Relaxed structures: Ba3Ti2O7

In Ba3Ti2O7, every Ti atom was replaced by Sn or Pb. Each began in the structure of Ba3Ti2O7, and the atoms and the lattice relaxed within its symmetry.

Ba3Ti2O7 (Fmm2), relaxed in AM05 (SIESTA):
{"group": "Fmm2", "cell": {"a": 5.678, "b": 21.214, "c": 5.69}, "sites": [["Ba", "4a", 0, 0, 0.257], ["Ba", "8c", 0, 0.183, 0.2559], ["O", "4a", 0, 0, 0.7439], ["O", "8c", 0, 0.1863, 0.7443], ["O", "16e", 0.2461, 0.0944, 0.9935], ["Ti", "8c", 0, 0.095, 0.7681]]}

Ba3Sn2O7 (I4/mmm), relaxed in AM05 (SIESTA):
{"group": "I4/mmm", "cell": {"a": 4.185, "c": 21.547}, "sites": [["Ba", "2b", 0, 0, 0.5], ["Ba", "4e", 0, 0, 0.3154], ["O", "2a", 0, 0, 0], ["O", "4e", 0, 0, 0.1936], ["O", "8g", 0, 0.5, 0.0957], ["Sn", "4e", 0, 0, 0.0971]]}

Ba3Pb2O7 (I4/mmm), unstable to distortion according to a learned potential, relaxed in r2SCAN (VASP):
{"group": "I4/mmm", "cell": {"a": 4.331, "c": 21.835}, "sites": [["Ba", "2a", 0, 0, 0], ["Ba", "4e", 0, 0, 0.1845], ["O", "2b", 0, 0, 0.5], ["O", "4e", 0, 0, 0.3019], ["O", "8g", 0, 0.5, 0.0973], ["Pb", "4e", 0, 0, 0.4009]]}

Ba3Pb2O7 (I4/mmm), unstable to distortion according to a learned potential, relaxed in AM05 (SIESTA):
{"group": "I4/mmm", "cell": {"a": 4.358, "c": 21.839}, "sites": [["Ba", "2b", 0, 0, 0.5], ["Ba", "4e", 0, 0, 0.3161], ["O", "2a", 0, 0, 0], ["O", "4e", 0, 0, 0.1993], ["O", "8g", 0, 0.5, 0.0977], ["Pb", "4e", 0, 0, 0.0998]]}

Ba3Pb2O7 (Fmmm), held on the lattice of Ba3Ti2O7, relaxed in PBEsol (VASP):
{"group": "Fmmm", "cell": {"a": 5.642, "b": 5.648, "c": 21.111}, "sites": [["Ba", "4a", 0, 0, 0], ["Ba", "8i", 0, 0, 0.1862], ["O", "4b", 0, 0, 0.5], ["O", "8i", 0, 0, 0.2993], ["O", "16j", 0.25, 0.25, 0.0954], ["Pb", "8i", 0, 0, 0.4001]]}

Ba3Pb2O7 (Fmmm), held on the lattice of Ba3Ti2O7, relaxed in r2SCAN (VASP):
{"group": "Fmmm", "cell": {"a": 5.688, "b": 5.697, "c": 21.281}, "sites": [["Ba", "4a", 0, 0, 0], ["Ba", "8i", 0, 0, 0.1864], ["O", "4b", 0, 0, 0.5], ["O", "8i", 0, 0, 0.2997], ["O", "16j", 0.25, 0.25, 0.0956], ["Pb", "8i", 0, 0, 0.4003]]}

Ba3Pb2O7 (Fmmm), held on the lattice of Ba3Ti2O7, relaxed in AM05 (SIESTA):
{"group": "Fmmm", "cell": {"a": 5.678, "b": 5.691, "c": 21.215}, "sites": [["Ba", "4a", 0, 0, 0], ["Ba", "8i", 0, 0, 0.1858], ["O", "4b", 0, 0, 0.5], ["O", "8i", 0, 0, 0.2989], ["O", "16j", 0.25, 0.25, 0.0952], ["Pb", "8i", 0, 0, 0.3998]]}
